Ba2ScS4 (I4/mmm)

This crystal was built from Ba2ScO4 (I4/mmm) by replacing O by S.

How was it computed?
r2SCAN: meta-GGA DFT (VASP), gave the structure
PBEsol: plane-wave DFT (Quantum ESPRESSO), relaxed for itself
SevenNet-l3i5: machine-learned potential, relaxed for itself

Computing times, on virtual CPUs of a shared Intel Xeon server
Method | k-points | One run
r2SCAN (VASP) | 8×8×8 | not given
PBEsol (Quantum ESPRESSO) | 8×8×8 | 2.7 min on 4 CPUs
TM (VASP) | 8×8×8 | not given
SevenNet-l3i5 | n/a | under 1 s on 1 CPU
One run is the wall time to compute the 7-atom cell from scratch, at fixed geometry with those k-points, plus any analysis of its bands, orbitals and charges, which differs between methods.

The formation energy's elemental references include the S8 molecule. The density of states is a broadened average over interpolated bands, and can be 20% or more from the value at the Fermi level itself. A review of the runs doubts the density of states, as the average over energy may be far from the value at the Fermi level itself, and can even change the other way.

Where are the atoms?
The crystal is tetragonal, I4/mmm (No. 139), with a = 4.952 Å, c = 15.783 Å. Its sites are S 4c (0, 1/2, 0), 4e (0, 0, 0.1646); Sc 2a (0, 0, 0); Ba 4e (0, 0, 0.3607).

What is known of its stability?
At 0 K, SevenNet-l3i5 finds a vibration that is very soft or unstable.

What does the calculation predict?
Property | r2SCAN | PBEsol | SevenNet-l3i5
Formation energy (eV/atom) | −2.096 | −1.869 | −1.838
Volume per atom (Å³) | 27.65 | 26.48 | 28.04
Bulk modulus (GPa) | n/a | n/a | 48
Density of states at E_F (states/eV per atom) | 1.07 | 1.03 | n/a

It has no band gap in r2SCAN, and the states at the Fermi level are mainly S p.